Orthorhombic Sr2CaPb3O9 from first principles

Sr2CaPb3O9 was derived from Sr2CaRu3O9 (Cmmm; itself made from SrRuO3 by substitution) by replacing Ru by Pb.

Structure relaxed by LDA in the program VASP. Relaxed separately: the machine-learned potential SevenNet-0.

Computing times, on virtual CPUs of a shared server
Method | k-points | One run
LDA (VASP) | 6×6×8 | 3.3 min on 8 CPUs
SevenNet-0 | n/a | under 1 s on 1 CPU
One run is the wall time to compute the 15-atom cell from scratch, at fixed geometry with those k-points, plus any analysis of its bands, orbitals and charges, which differs between methods.

A machine-learned potential finds that this structure, once disturbed, distorts and gains at least 137 meV per atom. The density of states is a broadened average over interpolated bands, and can be 20% or more from the value at the Fermi level itself. The orbitals' densities at the program's own Fermi level add up to more than the LDA density of states. Two such values in three are over 10% too low, and some by half.

Formation energy (eV/atom): LDA gives −1.926, SevenNet-0 gives −1.607
Volume per atom (Å³): LDA gives 14.68, SevenNet-0 gives 15.71
Density of states within 0.4 eV of E_F (states/eV per atom): LDA gives 0.06

It has no band gap in LDA, and the states at the Fermi level are mainly O p and Pb s. Local-orbital PBE in the program CP2K has no result, as it failed a test of convergence.

At 0 K, SevenNet-0 finds it unstable, with imaginary vibration at the zone centre (down to 176i cm⁻¹).

The crystal is orthorhombic (Cmmm). Its primitive cell in POSCAR format:
Sr2CaPb3O9
1.0
2.9631 -8.9389 0
2.9631 8.9389 0
0 0 4.1571
O Ca Sr Pb
9 1 2 3
Direct
0.3453 0.175 0
0.1397 0.8603 0.5
0.825 0.6547 0
0.6547 0.825 0
0.5 0.5 0.5
0.175 0.3453 0
0 0.5 0
0.8603 0.1397 0.5
0.5 0 0
0 0 0.5
0.3506 0.6494 0.5
0.6494 0.3506 0.5
0.1665 0.8335 0
0.5 0.5 0
0.8335 0.1665 0